Relaxed structures: Sc2Mn3Al

In Sc2Mn3Al, one Sc atom in 8 was replaced by Mg, Er or Lu. All runs used one cell of 24 atoms, in which the atoms and the lattice relaxed.

Sc2Mn3Al (R-3m), relaxed in r2SCAN:
{"group": "R-3m", "cell": {"a": 4.867, "c": 12.742}, "sites": [["Al", "3a", 0, 0, 0], ["Mn", "9d", 0, 0.5, 0.5], ["Sc", "6c", 0, 0, 0.3817]]}

Sc2Mn3Al (R-3m), relaxed in r2SCAN+SOC:
{"group": "R-3m", "cell": {"a": 4.867, "c": 12.74}, "sites": [["Al", "3a", 0, 0, 0], ["Mn", "9d", 0, 0.5, 0.5], ["Sc", "6c", 0, 0, 0.3817]]}

Sc2Mn3Al (R-3m), relaxed in HSE06:
{"group": "R-3m", "cell": {"a": 4.855, "c": 12.765}, "sites": [["Al", "3a", 0, 0, 0], ["Mn", "9d", 0, 0.5, 0.5], ["Sc", "6c", 0, 0, 0.3844]]}

Sc2Mn3Al (R-3m), relaxed in HSEsol:
{"group": "R-3m", "cell": {"a": 4.806, "c": 12.654}, "sites": [["Al", "3a", 0, 0, 0], ["Mn", "9d", 0, 0.5, 0.5], ["Sc", "6c", 0, 0, 0.3839]]}

Mg substituting for Sc in Sc2Mn3Al (R-3m), 1 in 8, relaxed in r2SCAN:
{"group": "R3m", "cell": {"a": 9.718, "c": 12.712}, "sites": [["Al", "3a", 0, 0, 0.0002], ["Al", "9b", 0.0006, 0.5003, 0.0001], ["Mg", "3a", 0, 0, 0.3806], ["Mn", "9b", 0.0839, 0.1678, 0.1656], ["Mn", "9b", 0.1662, 0.0831, 0.8336], ["Mn", "18c", 0.0825, 0.4158, 0.1667], ["Sc", "3a", 0, 0, 0.6141], ["Sc", "9b", 0.0004, 0.5002, 0.382], ["Sc", "9b", 0.1679, 0.3357, 0.9536]]}

Mg substituting for Sc in Sc2Mn3Al (R-3m), 1 in 8, relaxed in PBEsol:
{"group": "R3m", "cell": {"a": 9.65, "c": 12.625}, "sites": [["Al", "3a", 0, 0, 0.9999], ["Al", "9b", 0.0004, 0.5002, 0.0001], ["Mg", "3a", 0, 0, 0.3807], ["Mn", "9b", 0.0836, 0.1672, 0.1654], ["Mn", "9b", 0.1658, 0.0829, 0.8334], ["Mn", "18c", 0.0001, 0.2507, 0.5003], ["Sc", "3a", 0, 0, 0.6148], ["Sc", "9b", 0.0001, 0.5001, 0.3817], ["Sc", "9b", 0.1676, 0.3353, 0.9535]]}

Mg substituting for Sc in Sc2Mn3Al (R-3m), 1 in 8, relaxed in r2SCAN+SOC:
{"group": "R3m", "cell": {"a": 9.719, "c": 12.712}, "sites": [["Al", "3a", 0, 0, 0.0002], ["Al", "9b", 0.0006, 0.5003, 0.0001], ["Mg", "3a", 0, 0, 0.3807], ["Mn", "9b", 0.0839, 0.1678, 0.1656], ["Mn", "9b", 0.1662, 0.0831, 0.8336], ["Mn", "18c", 0.0825, 0.4158, 0.1667], ["Sc", "3a", 0, 0, 0.614], ["Sc", "9b", 0.0004, 0.5002, 0.382], ["Sc", "9b", 0.1679, 0.3358, 0.9536]]}

Lu substituting for Sc in Sc2Mn3Al (R-3m), 1 in 8, relaxed in r2SCAN:
{"group": "R3m", "cell": {"a": 9.764, "c": 12.769}, "sites": [["Al", "3a", 0, 0, 0], ["Al", "9b", 0.1679, 0.3359, 0.3333], ["Lu", "3a", 0, 0, 0.3808], ["Mn", "9b", 0.0837, 0.1674, 0.1659], ["Mn", "9b", 0.1658, 0.0829, 0.8332], ["Mn", "18c", 0.0009, 0.2521, 0.5007], ["Sc", "3a", 0, 0, 0.6196], ["Sc", "9b", 0.0015, 0.5008, 0.6178], ["Sc", "9b", 0.1668, 0.3335, 0.7149]]}

Lu substituting for Sc in Sc2Mn3Al (R-3m), 1 in 8, relaxed in PBEsol:
{"group": "R3m", "cell": {"a": 9.694, "c": 12.669}, "sites": [["Al", "3a", 0, 0, 0.0002], ["Al", "9b", 0.168, 0.3359, 0.3332], ["Lu", "3a", 0, 0, 0.3807], ["Mn", "9b", 0.0838, 0.1676, 0.1659], ["Mn", "9b", 0.1659, 0.083, 0.8333], ["Mn", "18c", 0.0009, 0.2523, 0.5007], ["Sc", "3a", 0, 0, 0.6199], ["Sc", "9b", 0.0014, 0.5007, 0.6181], ["Sc", "9b", 0.1668, 0.3335, 0.7146]]}

Lu substituting for Sc in Sc2Mn3Al (R-3m), 1 in 8, relaxed in r2SCAN+SOC:
{"group": "R3m", "cell": {"a": 9.763, "c": 12.766}, "sites": [["Al", "3a", 0, 0, 0], ["Al", "9b", 0.1679, 0.3357, 0.3333], ["Lu", "3a", 0, 0, 0.3809], ["Mn", "9b", 0.0837, 0.1674, 0.1659], ["Mn", "9b", 0.1659, 0.083, 0.8332], ["Mn", "18c", 0.0009, 0.2521, 0.5007], ["Sc", "3a", 0, 0, 0.6195], ["Sc", "9b", 0.0014, 0.5007, 0.6178], ["Sc", "9b", 0.1668, 0.3335, 0.7149]]}

Lu substituting for Sc in Sc2Mn3Al (R-3m), 1 in 8, relaxed in HSE06:
{"group": "R3m", "cell": {"a": 9.745, "c": 12.808}, "sites": [["Al", "3a", 0, 0, 0.9995], ["Al", "9b", 0.1681, 0.3361, 0.3335], ["Lu", "3a", 0, 0, 0.3834], ["Mn", "9b", 0.0835, 0.1669, 0.1657], ["Mn", "9b", 0.1655, 0.0828, 0.8329], ["Mn", "18c", 0.001, 0.2525, 0.5012], ["Sc", "3a", 0, 0, 0.6174], ["Sc", "9b", 0.0021, 0.501, 0.6147], ["Sc", "9b", 0.1668, 0.3336, 0.7174]]}

Lu substituting for Sc in Sc2Mn3Al (R-3m), 1 in 8, relaxed in HSEsol:
{"group": "R3m", "cell": {"a": 9.643, "c": 12.696}, "sites": [["Al", "3a", 0, 0, 0.9996], ["Al", "9b", 0.168, 0.3361, 0.3334], ["Lu", "3a", 0, 0, 0.383], ["Mn", "9b", 0.0835, 0.167, 0.1657], ["Mn", "9b", 0.1656, 0.0828, 0.833], ["Mn", "18c", 0.0009, 0.2524, 0.5011], ["Sc", "3a", 0, 0, 0.6178], ["Sc", "9b", 0.0018, 0.5009, 0.6153], ["Sc", "9b", 0.1668, 0.3336, 0.7169]]}
